Crystal record: Y4Pd4GaBi (P4/m)

This crystal was modelled from Y4Pd4AlBi (P4/m; itself made from Lu2Pd2Pb by substitution) by replacing Al by Ga.

Method
Structure relaxed by PBE in the program VASP. Relaxed separately: the machine-learned potential PET-OMAD-S.

Computing times, on virtual CPUs of a shared server
Method | k-points | One run
PBE (VASP) | 4×4×8 | 5.3 min on 1 CPU
LAK (VASP) | 4×4×8 | 3.8 min on 8 CPUs
PET-OMAD-S | n/a | under 1 s on 1 CPU
One run is the wall time to compute the 10-atom cell from scratch, at fixed geometry with those k-points, plus any analysis of its bands, orbitals and charges, which differs between methods.

The density of states is a broadened average over interpolated bands, and can be 20% or more from the value at the Fermi level itself.

Structure
The crystal is tetragonal (P4/m). Its primitive cell in extended XYZ format, in Å:
10
Lattice="7.6588 0 0 0 0 -7.6588 0 3.7941 0" pbc="T T T"
Ga 3.829 0 -3.829
Y 1.432 1.897 -5.094
Y 2.565 1.897 -1.432
Y 5.094 1.897 -6.227
Y 6.227 1.897 -2.565
Pd 2.913 0 -6.632
Pd 1.027 0 -2.913
Pd 6.632 0 -4.746
Pd 4.746 0 -1.027
Bi 0 0 0

Stability
At 0 K, PET-OMAD-S finds no imaginary vibration in a supercell of 20 atoms.

Properties
Property | PBE | PET-OMAD-S
Formation energy (eV/atom) | −0.862 | −0.890
Volume per atom (Å³) | 22.26 | 21.21
Bulk modulus (GPa) | n/a | 87
Density of states at E_F (states/eV per atom) | 0.58 | n/a

It has no band gap in PBE.